Relaxed structures: MnCoAl2

In MnCoAl2, a fraction x of the Al atoms was replaced by In. Every composition used one cell of 8 atoms with 4 of these sites, and the atoms and the lattice relaxed.

MnCoIn2 (P4/mmm), spin-polarized, relaxed in PBE (VASP):
{"group": "P4/mmm", "cell": {"a": 4.483, "c": 3.3}, "sites": [["Co", "1d", 0.5, 0.5, 0.5], ["In", "2f", 0, 0.5, 0], ["Mn", "1b", 0, 0, 0.5]]}
